Relaxed structures: Hf2N2Se

In Hf2N2Se, every Hf atom was replaced by Ti or Sn. Each began in the structure of Hf2N2Se, and the atoms and the lattice relaxed within its symmetry.

Hf2N2Se (P63/mmc), relaxed in PBEsol (VASP):
{"group": "P6_3/mmc", "cell": {"a": 3.59, "c": 13.04}, "sites": [["Hf", "4f", "1/3", "2/3", 0.0985], ["N", "4f", "1/3", "2/3", 0.5664], ["Se", "2b", 0, 0, 0.25]]}

Hf2N2Se (P63/mmc), relaxed in BEEF-vdW (VASP):
{"group": "P6_3/mmc", "cell": {"a": 3.63, "c": 13.258}, "sites": [["Hf", "4f", "1/3", "2/3", 0.0978], ["N", "4f", "1/3", "2/3", 0.566], ["Se", "2b", 0, 0, 0.25]]}

Hf2N2Se (P63/mmc), relaxed in SCAN (VASP):
{"group": "P6_3/mmc", "cell": {"a": 3.593, "c": 13.103}, "sites": [["Hf", "4f", "1/3", "2/3", 0.0979], ["N", "4f", "1/3", "2/3", 0.5658], ["Se", "2b", 0, 0, 0.25]]}

Ti2N2Se (P63/mmc), relaxed in PBEsol (VASP):
{"group": "P6_3/mmc", "cell": {"a": 3.402, "c": 12.488}, "sites": [["N", "4f", "1/3", "2/3", 0.5671], ["Se", "2b", 0, 0, 0.25], ["Ti", "4f", "1/3", "2/3", 0.0948]]}

Ti2N2Se (P63/mmc), relaxed in SCAN (VASP):
{"group": "P6_3/mmc", "cell": {"a": 3.427, "c": 12.568}, "sites": [["N", "4f", "1/3", "2/3", 0.5664], ["Se", "2b", 0, 0, 0.25], ["Ti", "4f", "1/3", "2/3", 0.095]]}

Ti2N2Se (P63/mmc), relaxed in LDA (SIESTA):
{"group": "P6_3/mmc", "cell": {"a": 3.383, "c": 12.423}, "sites": [["N", "4f", "1/3", "2/3", 0.5674], ["Se", "2b", 0, 0, 0.25], ["Ti", "4f", "1/3", "2/3", 0.0949]]}

Sn2N2Se (P63/mmc), unstable to distortion according to a learned potential, relaxed in PBEsol (VASP):
{"group": "P6_3/mmc", "cell": {"a": 3.604, "c": 14.076}, "sites": [["N", "4f", "1/3", "2/3", 0.5632], ["Se", "2b", 0, 0, 0.25], ["Sn", "4f", "1/3", "2/3", 0.1011]]}

Sn2N2Se (P63/mmc), unstable to distortion according to a learned potential, relaxed in BEEF-vdW (VASP):
{"group": "P6_3/mmc", "cell": {"a": 3.664, "c": 14.397}, "sites": [["N", "4f", "1/3", "2/3", 0.5628], ["Se", "2b", 0, 0, 0.25], ["Sn", "4f", "1/3", "2/3", 0.1003]]}

Sn2N2Se (P63/mmc), unstable to distortion according to a learned potential, relaxed in SCAN (VASP):
{"group": "P6_3/mmc", "cell": {"a": 3.614, "c": 13.973}, "sites": [["N", "4f", "1/3", "2/3", 0.5638], ["Se", "2b", 0, 0, 0.25], ["Sn", "4f", "1/3", "2/3", 0.1009]]}

Sn2N2Se (P63/mmc), unstable to distortion according to a learned potential, relaxed in LDA (SIESTA):
{"group": "P6_3/mmc", "cell": {"a": 3.618, "c": 14.063}, "sites": [["N", "4f", "1/3", "2/3", 0.563], ["Se", "2b", 0, 0, 0.25], ["Sn", "4f", "1/3", "2/3", 0.1018]]}

Ti2N2Se (P63/mmc), held on the lattice of Hf2N2Se, relaxed in r2SCAN (VASP):
{"group": "P6_3/mmc", "cell": {"a": 3.607, "c": 13.15}, "sites": [["N", "4f", "1/3", "2/3", 0.5631], ["Se", "2b", 0, 0, 0.25], ["Ti", "4f", "1/3", "2/3", 0.0884]]}

Ti2N2Se (P63/mmc), held on the lattice of Hf2N2Se, relaxed in PBEsol (VASP):
{"group": "P6_3/mmc", "cell": {"a": 3.59, "c": 13.043}, "sites": [["N", "4f", "1/3", "2/3", 0.5641], ["Se", "2b", 0, 0, 0.25], ["Ti", "4f", "1/3", "2/3", 0.0877]]}

Ti2N2Se (P63/mmc), held on the lattice of Hf2N2Se, relaxed in SCAN (VASP):
{"group": "P6_3/mmc", "cell": {"a": 3.593, "c": 13.103}, "sites": [["N", "4f", "1/3", "2/3", 0.5637], ["Se", "2b", 0, 0, 0.25], ["Ti", "4f", "1/3", "2/3", 0.0889]]}

Ti2N2Se (P63/mmc), held on the lattice of Hf2N2Se, relaxed in LDA (SIESTA):
{"group": "P6_3/mmc", "cell": {"a": 3.569, "c": 12.927}, "sites": [["N", "4f", "1/3", "2/3", 0.5647], ["Se", "2b", 0, 0, 0.25], ["Ti", "4f", "1/3", "2/3", 0.0882]]}
